Crystal record: B2NP (Ima2)

This crystal was modelled from B2NP (R3m; itself made from BN by substitution) by rearranging the N and P atoms into a pattern of space group Cm.

How was it computed?
We optimised the atoms and lattice with plane-wave PBE in VASP, keeping the symmetry. We then ran the hybrid HSE06@PBE (GPAW) on the result. For comparison we relaxed it with the machine-learned potential PET-MAD-S 1.6.

Computing times, on virtual CPUs of a shared server
Method | k-points | One run
PBE (VASP) | 5×5×5 | not given
r2SCAN (VASP) | 5×5×5 | not given
HSE06@PBE (GPAW) | 3×3×3 | 3.8 min on 2 CPUs
PET-MAD-S 1.6 | n/a | under 1 s on 1 CPU
One run is the wall time to compute the 16-atom cell from scratch, at fixed geometry with those k-points, plus any analysis of its bands, orbitals and charges, which differs between methods.

The formation energy's elemental references include orthorhombic P.

Where are the atoms?
data_B2NP
_symmetry_space_group_name_H-M 'Ima2'
_symmetry_Int_Tables_number 46
_cell_length_a 5.82
_cell_length_b 5.886
_cell_length_c 8.277
_cell_angle_alpha 90
_cell_angle_beta 90
_cell_angle_gamma 90
loop_
_atom_site_label
_atom_site_fract_x
_atom_site_fract_y
_atom_site_fract_z
B1 0.0209 0.2718 0.0004
B2 0.25 0.4715 0.2349
B3 0.25 0.0095 0.2651
N1 0 0 0.3801
N2 0.25 0.2568 0.1196
P1 0.25 0.7464 0.1265
P2 0 0 0.873

What does the calculation predict?
Band gap (eV): PBE gives 0.31, HSE06@PBE gives 1.18
Formation energy (eV/atom): PBE gives −0.276, PET-MAD-S 1.6 gives −0.340
Volume per atom (Å³): PBE gives 8.86, PET-MAD-S 1.6 gives 8.85
Bulk modulus (GPa): PET-MAD-S 1.6 gives 225

In PBE the gap is direct in this ordered cell; the valence edge is mainly B p and P p; the conduction edge is mainly B p and N s. The tight-binding model GFN1-xTB disagrees on the band gap, giving 1.60 eV.

What is known of its stability?
At 0 K, PET-MAD-S 1.6 finds no imaginary vibration at the zone centre. In PBE another ordering, of space group P-4m2, lies 13 meV/atom lower.